Relaxed structures: ZrAgAl

In ZrAgAl, a fraction x of the Al atoms was replaced by Ga. Every composition used one cell of 12 atoms with 4 of these sites, and the atoms and the lattice relaxed.

ZrAgAl (Amm2), relaxed in r2SCAN:
{"group": "Amm2", "cell": {"a": 3.173, "b": 4.51, "c": 7.809}, "sites": [["Ag", "2b", 0.5, 0, 0.6667], ["Al", "2b", 0.5, 0, 0.3333], ["Zr", "2a", 0, 0, 0]]}

ZrAgAl (started in Amm2), relaxed in PBEsol (doubtful: it relaxed to a cell whose proportions differ from the given one's by over 8%):
{"group": "P-6m2", "cell": {"a": 4.485, "c": 3.129}, "sites": [["Ag", "1f", "2/3", "1/3", 0.5], ["Al", "1d", "1/3", "2/3", 0.5], ["Zr", "1a", 0, 0, 0]]}

ZrAgAl (Amm2), relaxed in HSE06:
{"group": "Amm2", "cell": {"a": 3.174, "b": 4.514, "c": 7.815}, "sites": [["Ag", "2b", 0.5, 0, 0.6667], ["Al", "2b", 0.5, 0, 0.3334], ["Zr", "2a", 0, 0, 0]]}

ZrAgAl (Amm2), relaxed in HSE12s:
{"group": "Amm2", "cell": {"a": 3.171, "b": 4.521, "c": 7.828}, "sites": [["Ag", "2b", 0.5, 0, 0.6667], ["Al", "2b", 0.5, 0, 0.3333], ["Zr", "2a", 0, 0, 0]]}

Zr4Ag4Al3Ga (Imm2), relaxed in PBEsol (doubtful: it relaxed to a cell whose proportions differ from the given one's by over 8%):
{"group": "Imm2", "cell": {"a": 4.477, "b": 12.478, "c": 7.758}, "sites": [["Ag", "2a", 0, 0, 0.6683], ["Ag", "2b", 0, 0.5, 0.6648], ["Ag", "4d", 0, 0.2471, 0.6667], ["Al", "2b", 0, 0.5, 0.3319], ["Al", "4d", 0, 0.2528, 0.3334], ["Ga", "2a", 0, 0, 0.3347], ["Zr", "4d", 0, 0.1252, 0.0039], ["Zr", "4d", 0, 0.3756, 0.996]]}

Zr4Ag4Al3Ga (Imm2), relaxed in HSE06:
{"group": "Imm2", "cell": {"a": 4.509, "b": 12.663, "c": 7.81}, "sites": [["Ag", "2a", 0, 0, 0.6685], ["Ag", "2b", 0, 0.5, 0.6647], ["Ag", "4d", 0, 0.2476, 0.6667], ["Al", "2b", 0, 0.5, 0.332], ["Al", "4d", 0, 0.2525, 0.3334], ["Ga", "2a", 0, 0, 0.3346], ["Zr", "4d", 0, 0.1253, 0.0031], ["Zr", "4d", 0, 0.3755, 0.9969]]}

Zr2Ag2AlGa (P-6m2), relaxed in r2SCAN:
{"group": "P-6m2", "cell": {"a": 4.502, "c": 6.298}, "sites": [["Ag", "1c", "1/3", "2/3", 0], ["Ag", "1d", "1/3", "2/3", 0.5], ["Al", "1b", 0, 0, 0.5], ["Ga", "1a", 0, 0, 0], ["Zr", "2i", "2/3", "1/3", 0.2492]]}

Zr2Ag2AlGa (P-6m2), relaxed in PBEsol (doubtful: it relaxed to a cell whose proportions differ from the given one's by over 8%):
{"group": "P-6m2", "cell": {"a": 4.477, "c": 6.201}, "sites": [["Ag", "1e", "2/3", "1/3", 0], ["Ag", "1f", "2/3", "1/3", 0.5], ["Al", "1c", "1/3", "2/3", 0], ["Ga", "1d", "1/3", "2/3", 0.5], ["Zr", "2g", 0, 0, 0.2507]]}

Zr2Ag2AlGa (P-6m2), relaxed in HSE06:
{"group": "P-6m2", "cell": {"a": 4.51, "c": 6.297}, "sites": [["Ag", "1c", "1/3", "2/3", 0], ["Ag", "1d", "1/3", "2/3", 0.5], ["Al", "1a", 0, 0, 0], ["Ga", "1b", 0, 0, 0.5], ["Zr", "2i", "2/3", "1/3", 0.2503]]}

Zr2Ag2AlGa (started in P-6m2), relaxed in HSE12s:
{"group": "Amm2", "cell": {"a": 6.296, "b": 4.518, "c": 7.824}, "sites": [["Ag", "2a", 0, 0, "2/3"], ["Ag", "2b", 0.5, 0, 0.6667], ["Al", "2a", 0, 0, 0.3333], ["Ga", "2b", 0.5, 0, 0.3333], ["Zr", "4c", 0.2503, 0, 0]]}

Zr4Ag4AlGa3 (Imm2), relaxed in PBEsol (doubtful: it relaxed to a cell whose proportions differ from the given one's by over 8%):
{"group": "Imm2", "cell": {"a": 4.465, "b": 12.411, "c": 7.736}, "sites": [["Ag", "2a", 0, 0, 0.6648], ["Ag", "2b", 0, 0.5, 0.6683], ["Ag", "4d", 0, 0.253, 0.6667], ["Al", "2a", 0, 0, 0.3318], ["Ga", "2b", 0, 0.5, 0.3348], ["Ga", "4d", 0, 0.2469, 0.3334], ["Zr", "4d", 0, 0.1247, 0.9961], ["Zr", "4d", 0, 0.3743, 0.0039]]}

Zr4Ag4AlGa3 (Imm2), relaxed in HSE06:
{"group": "Imm2", "cell": {"a": 4.505, "b": 12.577, "c": 7.803}, "sites": [["Ag", "2a", 0, 0, 0.6647], ["Ag", "2b", 0, 0.5, 0.6685], ["Ag", "4d", 0, 0.2524, 0.6667], ["Al", "2a", 0, 0, 0.332], ["Ga", "2b", 0, 0.5, 0.3346], ["Ga", "4d", 0, 0.2471, 0.3333], ["Zr", "4d", 0, 0.1246, 0.997], ["Zr", "4d", 0, 0.3744, 0.0031]]}

ZrAgGa (Amm2), relaxed in HSE12s:
{"group": "Amm2", "cell": {"a": 3.135, "b": 4.511, "c": 7.81}, "sites": [["Ag", "2b", 0.5, 0, 0.6667], ["Ga", "2b", 0.5, 0, 0.3333], ["Zr", "2a", 0, 0, 0.0001]]}
